Relaxed structures: SrPt4Ge2

One point defect at a time was put into SrPt4Ge2: Ge vacancy; Sr vacancy. The perfect cell has 28 atoms. Its lattice was held, and the atoms relaxed.

SrPt4Ge2 (P42/mnm), relaxed in r2SCAN (VASP):
{"group": "P4_2/mnm", "cell": {"a": 7.921, "c": 3.964}, "sites": [["Ge", "4f", 0.2248, 0.7752, 0.5], ["Pt", "8i", 0.08, 0.3308, 0.5], ["Sr", "2a", 0, 0, 0]]}

SrPt4Ge2 (P42/mnm), relaxed in PBEsol (VASP):
{"group": "P4_2/mnm", "cell": {"a": 7.845, "c": 3.964}, "sites": [["Ge", "4f", 0.224, 0.776, 0.5], ["Pt", "8i", 0.0816, 0.3333, 0.5], ["Sr", "2a", 0, 0, 0]]}

A neutral Ge vacancy in SrPt4Ge2 (P42/mnm), 28-atom cell, relaxed in r2SCAN (VASP):
{"group": "Imm2", "cell": {"a": 7.928, "b": 11.202, "c": 11.202}, "sites": [["Ge", "2a", 0, 0, 0.7315], ["Ge", "2b", 0, 0.5, 0.2173], ["Ge", "2b", 0, 0.5, 0.7699], ["Ge", "8e", 0.2496, 0.2246, 0.0011], ["Pt", "4d", 0, 0.198, 0.6196], ["Pt", "4d", 0, 0.216, 0.3688], ["Pt", "4d", 0, 0.2892, 0.1312], ["Pt", "4d", 0, 0.2972, 0.8797], ["Pt", "8e", 0.2436, 0.3717, 0.7082], ["Pt", "8e", 0.2459, 0.1252, 0.7944], ["Sr", "2a", 0, 0, 0.0301], ["Sr", "2b", 0, 0.5, 0.4955], ["Sr", "4c", 0.2348, 0, 0.4833]]}

A neutral Ge vacancy in SrPt4Ge2 (P42/mnm), 28-atom cell, relaxed in PBEsol (VASP):
{"group": "Imm2", "cell": {"a": 7.928, "b": 11.095, "c": 11.095}, "sites": [["Ge", "2a", 0, 0, 0.2688], ["Ge", "2b", 0, 0.5, 0.2291], ["Ge", "2b", 0, 0.5, 0.783], ["Ge", "8e", 0.2499, 0.2761, 0.4991], ["Pt", "4d", 0, 0.2023, 0.378], ["Pt", "4d", 0, 0.215, 0.631], ["Pt", "4d", 0, 0.288, 0.8698], ["Pt", "4d", 0, 0.2942, 0.1226], ["Pt", "8e", 0.2467, 0.3723, 0.2897], ["Pt", "8e", 0.2472, 0.1259, 0.2078], ["Sr", "2a", 0, 0, 0.9703], ["Sr", "2b", 0, 0.5, 0.5044], ["Sr", "4c", 0.2349, 0, 0.5155]]}

A neutral Sr vacancy in SrPt4Ge2 (P42/mnm), 28-atom cell, relaxed in r2SCAN (VASP):
{"group": "Immm", "cell": {"a": 7.928, "b": 11.202, "c": 11.202}, "sites": [["Ge", "4g", 0, 0.2483, 0], ["Ge", "4h", 0, 0.2237, 0.5], ["Ge", "8m", 0.2433, 0, 0.2184], ["Pt", "8l", 0, 0.1252, 0.2956], ["Pt", "8l", 0, 0.3754, 0.2053], ["Pt", "16o", 0.2489, 0.2927, 0.3732], ["Sr", "2b", 0, 0.5, 0.5], ["Sr", "4f", 0.2399, 0.5, 0]]}

A neutral Sr vacancy in SrPt4Ge2 (P42/mnm), 28-atom cell, relaxed in PBEsol (VASP):
{"group": "Immm", "cell": {"a": 7.928, "b": 11.095, "c": 11.095}, "sites": [["Ge", "4i", 0, 0, 0.2482], ["Ge", "4j", 0, 0.5, 0.2228], ["Ge", "8n", 0.244, 0.2177, 0], ["Pt", "8l", 0, 0.2069, 0.3747], ["Pt", "8l", 0, 0.2933, 0.1256], ["Pt", "16o", 0.2485, 0.3727, 0.2906], ["Sr", "2b", 0, 0.5, 0.5], ["Sr", "4f", 0.2394, 0, 0.5]]}
